Relaxed structures: Mg2Zn5S7

In Mg2Zn5S7, every S atom was replaced by Se or Te. Each began in the structure of Mg2Zn5S7, and the atoms and the lattice relaxed within its symmetry.

Mg2Zn5S7 (R3m), relaxed in SOGGA (VASP):
{"group": "R3m", "cell": {"a": 3.824, "c": 66.137}, "sites": [["Mg", "3a", 0, 0, 0.2872], ["Mg", "3a", 0, 0, 0.5696], ["S", "3a", 0, 0, 0.0602], ["S", "3a", 0, 0, 0.1528], ["S", "3a", 0, 0, 0.2503], ["S", "3a", 0, 0, 0.4398], ["S", "3a", 0, 0, 0.5327], ["S", "3a", 0, 0, 0.6805], ["S", "3a", 0, 0, 0.9676], ["Zn", "3a", 0, 0, 0.0026], ["Zn", "3a", 0, 0, 0.0952], ["Zn", "3a", 0, 0, 0.1878], ["Zn", "3a", 0, 0, 0.4748], ["Zn", "3a", 0, 0, 0.7155]]}

Mg2Zn5Se7 (R3m), relaxed in PBEsol (our DFT code):
{"group": "R3m", "cell": {"a": 4.031, "c": 69.79}, "sites": [["Mg", "3a", 0, 0, 0.4303], ["Mg", "3a", 0, 0, 0.7129], ["Se", "3a", 0, 0, 0.0324], ["Se", "3a", 0, 0, 0.3195], ["Se", "3a", 0, 0, 0.4672], ["Se", "3a", 0, 0, 0.5602], ["Se", "3a", 0, 0, 0.7496], ["Se", "3a", 0, 0, 0.8471], ["Se", "3a", 0, 0, 0.9398], ["Zn", "3a", 0, 0, 0.2845], ["Zn", "3a", 0, 0, 0.5252], ["Zn", "3a", 0, 0, 0.8121], ["Zn", "3a", 0, 0, 0.9048], ["Zn", "3a", 0, 0, 0.9975]]}

Mg2Zn5Te7 (R3m), relaxed in PBEsol (our DFT code):
{"group": "R3m", "cell": {"a": 4.343, "c": 75.512}, "sites": [["Mg", "3a", 0, 0, 0.4307], ["Mg", "3a", 0, 0, 0.7128], ["Te", "3a", 0, 0, 0.0319], ["Te", "3a", 0, 0, 0.3192], ["Te", "3a", 0, 0, 0.4677], ["Te", "3a", 0, 0, 0.5603], ["Te", "3a", 0, 0, 0.7496], ["Te", "3a", 0, 0, 0.8474], ["Te", "3a", 0, 0, 0.9397], ["Zn", "3a", 0, 0, 0.2843], ["Zn", "3a", 0, 0, 0.5254], ["Zn", "3a", 0, 0, 0.8125], ["Zn", "3a", 0, 0, 0.9049], ["Zn", "3a", 0, 0, 0.9971]]}

Mg2Zn5Te7 (R3m), relaxed in SOGGA (VASP):
{"group": "R3m", "cell": {"a": 4.328, "c": 75.304}, "sites": [["Mg", "3a", 0, 0, 0.2872], ["Mg", "3a", 0, 0, 0.5692], ["Te", "3a", 0, 0, 0.0604], ["Te", "3a", 0, 0, 0.1525], ["Te", "3a", 0, 0, 0.2504], ["Te", "3a", 0, 0, 0.4397], ["Te", "3a", 0, 0, 0.5322], ["Te", "3a", 0, 0, 0.6809], ["Te", "3a", 0, 0, 0.9683], ["Zn", "3a", 0, 0, 0.003], ["Zn", "3a", 0, 0, 0.0951], ["Zn", "3a", 0, 0, 0.1874], ["Zn", "3a", 0, 0, 0.4746], ["Zn", "3a", 0, 0, 0.7158]]}

Mg2Zn5Se7 (R3m), held on the lattice of Mg2Zn5S7, relaxed in r2SCAN (our DFT code):
{"group": "R3m", "cell": {"a": 3.858, "c": 66.562}, "sites": [["Mg", "3a", 0, 0, 0.2867], ["Mg", "3a", 0, 0, 0.5699], ["Se", "3a", 0, 0, 0.0601], ["Se", "3a", 0, 0, 0.1532], ["Se", "3a", 0, 0, 0.2503], ["Se", "3a", 0, 0, 0.4398], ["Se", "3a", 0, 0, 0.5333], ["Se", "3a", 0, 0, 0.6801], ["Se", "3a", 0, 0, 0.967], ["Zn", "3a", 0, 0, 0.0021], ["Zn", "3a", 0, 0, 0.0952], ["Zn", "3a", 0, 0, 0.1884], ["Zn", "3a", 0, 0, 0.4751], ["Zn", "3a", 0, 0, 0.7154]]}

Mg2Zn5Se7 (R3m), held on the lattice of Mg2Zn5S7, relaxed in PBEsol (our DFT code):
{"group": "R3m", "cell": {"a": 3.836, "c": 66.317}, "sites": [["Mg", "3a", 0, 0, 0.2868], ["Mg", "3a", 0, 0, 0.5696], ["Se", "3a", 0, 0, 0.0601], ["Se", "3a", 0, 0, 0.153], ["Se", "3a", 0, 0, 0.2504], ["Se", "3a", 0, 0, 0.4398], ["Se", "3a", 0, 0, 0.533], ["Se", "3a", 0, 0, 0.6803], ["Se", "3a", 0, 0, 0.9674], ["Zn", "3a", 0, 0, 0.0024], ["Zn", "3a", 0, 0, 0.0952], ["Zn", "3a", 0, 0, 0.1882], ["Zn", "3a", 0, 0, 0.475], ["Zn", "3a", 0, 0, 0.7155]]}
